Relaxed structures: Pt3Ga

A uniaxial stress strained Pt3Ga along [111]. Positive strain is tensile. The atoms and the rest of the lattice relaxed, so that the only stress is the imposed one.

Pt3Ga (Pm-3m), -1.5% uniaxial strain along [111], relaxed in PBEsol (VASP):
{"group": "R-3m", "cell": {"a": 5.527, "c": 6.635}, "sites": [["Ga", "3a", 0, 0, 0], ["Pt", "9e", 0, 0.5, 0]]}

Pt3Ga (Pm-3m), -0.75% uniaxial strain along [111], relaxed in PBEsol (VASP):
{"group": "R-3m", "cell": {"a": 5.513, "c": 6.686}, "sites": [["Ga", "3a", 0, 0, 0], ["Pt", "9e", 0, 0.5, 0]]}

Pt3Ga (Pm-3m), +0.75% uniaxial strain along [111], relaxed in PBEsol (VASP):
{"group": "R-3m", "cell": {"a": 5.488, "c": 6.787}, "sites": [["Ga", "3a", 0, 0, 0], ["Pt", "9e", 0, 0.5, 0]]}

Pt3Ga (Pm-3m), +1.5% uniaxial strain along [111], relaxed in PBEsol (VASP):
{"group": "R-3m", "cell": {"a": 5.477, "c": 6.838}, "sites": [["Ga", "3a", 0, 0, 0], ["Pt", "9e", 0, 0.5, 0]]}

Pt3Ga (Pm-3m), +1.5% uniaxial strain along [111], other dimensions held, relaxed in PBEsol (VASP):
{"group": "R-3m", "cell": {"a": 5.5, "c": 6.838}, "sites": [["Ga", "3a", 0, 0, 0], ["Pt", "9e", 0, 0.5, 0]]}
